Orthorhombic Ni2MoWSi8 from first principles

Ni2MoWSi8 was derived from TiWSi4 (F222; itself made from TiSi2 by substitution) by replacing 50% of the W by Mo in an ordered pattern, then replacing Ti by Ni.

How was it computed?
PBE: plane-wave DFT (VASP), gave the structure
MACE-MPA-0: machine-learned potential, relaxed for itself

Computing times, on virtual CPUs of a shared server
Method | k-points | One run
PBE (VASP) | 7×6×6 | 3.9 min on 1 CPU
TPSS (VASP) | 7×6×6 | 5.2 min on 4 CPUs
MACE-MPA-0 | n/a | under 1 s on 1 CPU
One run is the wall time to compute the 12-atom cell from scratch, at fixed geometry with those k-points, plus any analysis of its bands, orbitals and charges, which differs between methods.

A machine-learned potential finds that this structure, once disturbed, distorts and gains at least 46 meV per atom. The density of states is a broadened average over interpolated bands, and can be 20% or more from the value at the Fermi level itself. The properties listed below are for a state with no moment on Ni.

Where are the atoms?
The crystal is orthorhombic (C222). Its primitive cell in POSCAR format:
Ni2MoWSi8
1.0
4.4423 0 0
0 4.0008 -4.4981
0 4.0008 4.4981
Si Ni Mo W
8 2 1 1
Direct
0.5 0.332 0.332
0 0.8327 0.8327
0.5 0.668 0.668
0 0.1673 0.1673
0.2492 0.8439 0.3424
0.7508 0.3424 0.8439
0.2492 0.1561 0.6576
0.7508 0.6576 0.1561
0.7455 0 0.5
0.2545 0.5 0
0.5 0 0
0 0.5 0.5

What does the calculation predict?
Property | Method and value
Formation energy (eV/atom) | PBE gives −0.032, MACE-MPA-0 gives −0.123
Volume per atom (Å³) | PBE gives 13.32, MACE-MPA-0 gives 13.15
Density of states within 0.4 eV of E_F (states/eV per atom) | PBE gives 0.66

It has no band gap in PBE.

What is known of its stability?
At 0 K, MACE-MPA-0 finds it unstable, with imaginary vibration at the zone centre (down to 53i cm⁻¹).